Relaxed structures: In2Al2P3Sb

In In2Al2P3Sb, every Sb atom was replaced by As or Bi. Each began in the structure of In2Al2P3Sb, and the atoms and the lattice relaxed within its symmetry.

In2Al2P3Sb (Pm), relaxed in r2SCAN+rVV10 (VASP):
{"group": "Pm", "cell": {"a": 7.128, "b": 4.113, "c": 7.19, "beta": 109.21}, "sites": [["Al", "1a", 0.5035, 0, 0.5], ["Al", "1b", 0.9912, 0.5, 0.4777], ["In", "1a", 0.9877, 0, 0.0205], ["In", "1b", 0.5191, 0.5, 0.0077], ["P", "1a", 0.1316, 0, 0.3933], ["P", "1a", 0.6176, 0, 0.8551], ["P", "1b", 0.6304, 0.5, 0.388], ["Sb", "1b", 0.119, 0.5, 0.8577]]}

In2Al2P3Sb (Pm), relaxed in LDA (CP2K):
{"group": "Pm", "cell": {"a": 7.08, "b": 4.087, "c": 7.123, "beta": 109.25}, "sites": [["Al", "1a", 0.5031, 0, 0.4989], ["Al", "1b", 0.9918, 0.5, 0.4783], ["In", "1a", 0.9873, 0, 0.0199], ["In", "1b", 0.5188, 0.5, 0.0077], ["P", "1a", 0.1318, 0, 0.3936], ["P", "1a", 0.6172, 0, 0.8554], ["P", "1b", 0.6309, 0.5, 0.3881], ["Sb", "1b", 0.1191, 0.5, 0.8582]]}

In2Al2P3As (Pm), relaxed in PBEsol (VASP):
{"group": "Pm", "cell": {"a": 6.999, "b": 4.044, "c": 7.021, "beta": 109.36}, "sites": [["Al", "1a", 0.5006, 0, 0.4994], ["Al", "1b", 0.9965, 0.5, 0.4914], ["As", "1b", 0.1196, 0.5, 0.8576], ["In", "1a", 0.9967, 0, 0.0077], ["In", "1b", 0.5072, 0.5, 0.0046], ["P", "1a", 0.1307, 0, 0.3914], ["P", "1a", 0.6188, 0, 0.8576], ["P", "1b", 0.6299, 0.5, 0.3903]]}

In2Al2P3As (Pm), relaxed in r2SCAN+rVV10 (VASP):
{"group": "Pm", "cell": {"a": 6.994, "b": 4.04, "c": 7.025, "beta": 109.35}, "sites": [["Al", "1a", 0.5008, 0, 0.4995], ["Al", "1b", 0.997, 0.5, 0.4925], ["As", "1b", 0.1191, 0.5, 0.8572], ["In", "1a", 0.9968, 0, 0.0079], ["In", "1b", 0.5068, 0.5, 0.0042], ["P", "1a", 0.1309, 0, 0.3919], ["P", "1a", 0.6185, 0, 0.8565], ["P", "1b", 0.6301, 0.5, 0.3903]]}

In2Al2P3Bi (Pm), relaxed in LDA (CP2K):
{"group": "Pm", "cell": {"a": 7.134, "b": 4.095, "c": 7.197, "beta": 109.29}, "sites": [["Al", "1a", 0.5037, 0, 0.4998], ["Al", "1b", 0.9892, 0.5, 0.4724], ["Bi", "1b", 0.12, 0.5, 0.8563], ["In", "1a", 0.9837, 0, 0.0243], ["In", "1b", 0.5241, 0.5, 0.0103], ["P", "1a", 0.1319, 0, 0.3939], ["P", "1a", 0.6168, 0, 0.8549], ["P", "1b", 0.6307, 0.5, 0.3881]]}

In2Al2P3As (Pm), held on the lattice of In2Al2P3Sb, relaxed in PBEsol (VASP):
{"group": "Pm", "cell": {"a": 7.13, "b": 4.115, "c": 7.179, "beta": 109.23}, "sites": [["Al", "1a", 0.5011, 0, 0.501], ["Al", "1b", 0.997, 0.5, 0.493], ["As", "1b", 0.1197, 0.5, 0.8582], ["In", "1a", 0.9964, 0, 0.0068], ["In", "1b", 0.5066, 0.5, 0.0037], ["P", "1a", 0.1301, 0, 0.3899], ["P", "1a", 0.6192, 0, 0.8582], ["P", "1b", 0.6298, 0.5, 0.3892]]}
